Dy2Y2Co9Ga5 (R-3m)

The starting structure is that of Y4Rh9Si5 (R-3m), with the Y on one of its sites replaced by Dy, Rh replaced by Co, and Si replaced by Ga.

VASP relaxed the atoms and the lattice in PBE, with PBE PAW potentials (Co, Ga_d, Y_sv, Dy_3), a 520 eV cutoff, Gaussian smearing of 0.1 eV and 6×6×6 k-points along the computed cell's own vectors. The spins are collinear and spin–orbit coupling is left out, so no moment has an orbital part. An atom's moment is the part within a sphere round it, so the atoms' moments needn't add up to the cell's. In a test, such moments on V to Ni lay typically 0.2 to 0.4 μB from measured ordered moments. In a test, a search of spin orders like the one below ended with antiparallel spins for three in four known antiferromagnets, and with parallel ones for seven in eight ferromagnets.

Computing times, on virtual CPUs of a shared server
Method | k-points | Work | Runs | Total CPU time
PBE (VASP) | 6×6×6 | 1 cell of 18 atoms, relaxed | 7 | 13 h
A total includes any relaxation, mostly from another method's geometry, and further runs for band edges, spin states, other properties or references, whose cells and meshes can differ.

The 4f electrons of Dy are frozen in the core, as in Dy³⁺, so no computed moment includes theirs. By Hund's rules the free ion has 10 μB, from spin and orbit together, and a crystal's field can lower that. The PBE formation energy is against the pure elements, each relaxed by the same method, and has no fitted corrections. In a test on known compounds, such values lay typically 0.05 eV per atom from measured enthalpies, and over 0.18 in one case of ten. It doesn't show whether the crystal is stable against other compounds.

Property | Method and value
Net spin moment of the 18-atom cell, without the 4f electrons of Dy | PBE gives 2.46 μB
Formation energy | PBE gives −0.376 eV/atom
Volume | PBE gives 15.12 Å³ per atom

In PBE the state given has parallel spins, and no gap or one of under 0.1 eV. Its spins started with sizes of 2.5 μB on Co. The crystal was first relaxed from a start with parallel spins, and two other patterns of signs were then tried at that geometry. The first state is the one given. The nearest other had antiparallel spins that cancel, and lay within 1 meV per atom of Co of it, above or below. So small a difference leaves the true order open. The relaxation kept the symmetry of the atoms and their starting spins. Any distortions of under 0.02 Å were then averaged out.

The crystal is trigonal, R-3m (No. 166, hexagonal axes), with a = 5.201 Å, c = 34.845 Å. These and the sites are of the conventional cell, and the computed one has 18 atoms.

Element | Site | Position | Spin moment in PBE, without the 4f electrons of Dy (μB)
Co | 18h | 0.5047, 0.0094, 0.1103 | 0.56
Co | 9e | 0, 1/2, 0 | −0.11
Ga | 6c | 0, 0, 0.2787 | −0.01
Ga | 3b | 0, 0, 1/2 | −0.03
Ga | 6c | 0, 0, 0.3890 | −0.02
Y | 6c | 0, 0, 0.1456 | −0.12
Dy | 6c | 0, 0, 0.0477 | −0.03